Relaxed structures: Ga6P5As

The amount of Si in Ga6P5As was varied, by putting it in place of one P atom (site 1 of 5) in cells of 36 and 12 atoms. In each cell the atoms and the lattice relaxed.

Si substituting for P (site 1 of 5) in Ga6P5As (P3m1), 6.67% Si, relaxed in PBEsol (VASP):
{"group": "P31m", "cell": {"a": 6.716, "c": 18.954}, "sites": [["As", "3c", 0, 0.3323, 0.291], ["Ga", "1a", 0, 0, 0.5021], ["Ga", "1a", 0, 0, 0.9975], ["Ga", "2b", "1/3", "2/3", 0.503], ["Ga", "2b", "1/3", "2/3", 0.9972], ["Ga", "3c", 0, 0.3333, 0.1621], ["Ga", "3c", 0, 0.3344, 0.667], ["Ga", "3c", 0, 0.6653, 0.3377], ["Ga", "3c", 0, 0.668, 0.8323], ["P", "1a", 0, 0, 0.122], ["P", "2b", "1/3", "2/3", 0.1219], ["P", "2b", "1/3", "2/3", 0.6276], ["P", "3c", 0, 0.3354, 0.7923], ["P", "3c", 0, 0.6661, 0.4611], ["P", "3c", 0, 0.6671, 0.9572], ["Si", "1a", 0, 0, 0.6271]]}

Si substituting for P (site 1 of 5) in Ga6P5As (P3m1), 20% Si, relaxed in PBEsol (VASP):
12
Lattice="3.8571 0 0 -1.9285 -3.3403 0 0 0 -19.3212" pbc="T T T"
Ga 0 0 -19.309
P 1.929 -1.113 -18.532
Ga 1.929 -1.113 -16.173
P 0 -2.227 -15.384
Ga 0 -2.227 -13.043
Si 0 0 -12.032
Ga 0 0 -9.628
P 1.929 -1.113 -8.81
Ga 1.929 -1.113 -6.478
As 0 -2.227 -5.563
Ga 0 -2.227 -3.122
P 0 0 -2.345
